Computed properties of Sr4SnTe5 (I4/mmm)

This crystal was built from Ca4SnTe5 (I4/mmm) by replacing Ca by Sr.

Method
Structure relaxed by r2SCAN in a DFT program. Also run on that structure: r2SCAN+SOC. Relaxed separately: the hybrid HSE06 and PBEsol.

Computing times, on virtual CPUs of a shared AMD EPYC server
Method | k-points | One run
r2SCAN | 7×7×7 | 3.4 min on 1 CPU
PBEsol | 7×7×7 | 1.8 min on 1 CPU
r2SCAN+SOC | 7×7×7 | 2.9 min on 4 CPUs
DSH | 4×4×4 | 1.8 min on 4 CPUs
HSE06 | 7×7×7 | 67 s on 16 CPUs
One run is the wall time to compute the 10-atom cell from scratch, at fixed geometry with those k-points, plus any analysis of its bands, orbitals and charges, which differs between methods. One run of DSH leaves out the run for its permittivity.

Structure
data_Sr4SnTe5
_symmetry_space_group_name_H-M 'I4/mmm'
_symmetry_Int_Tables_number 139
_cell_length_a 4.697
_cell_length_b 4.697
_cell_length_c 33.322
_cell_angle_alpha 90
_cell_angle_beta 90
_cell_angle_gamma 90
loop_
_atom_site_label
_atom_site_fract_x
_atom_site_fract_y
_atom_site_fract_z
Sr1 0 0 0.1994
Sr2 0 0 0.4012
Sn1 0 0 0
Te1 0 0 0.5
Te2 0 0 0.0978
Te3 0 0 0.3002

Sr has 6 Te at 3.29 to 3.39 Å; Sn has 6 Te at 3.26 to 3.32 Å.

Properties
Property | r2SCAN | HSE06 | PBEsol | r2SCAN+SOC
Band gap (eV) | 1.06 | 1.24 | 0.82 | 0.92
Formation energy (eV/atom) | −1.670 | −1.603 | −1.435 | n/a
Volume per atom (Å³) | 36.76 | 36.55 | 35.17 | n/a
Harmonic-mean electron mass (m_e) | 0.170 | 0.166 | 0.150 | 0.140
Harmonic-mean hole mass (m_e) | 0.15 | 0.16 | 0.14 | 0.14
Highest TO phonon at Γ (cm⁻¹) | 141 | n/a | 141 | n/a

In r2SCAN the gap is direct; the valence edge is mainly Te p and Sn s; the conduction edge is mainly Sn p.

Stability
At 0 K, r2SCAN finds it unstable, with imaginary vibration at the zone centre (down to 74i cm⁻¹).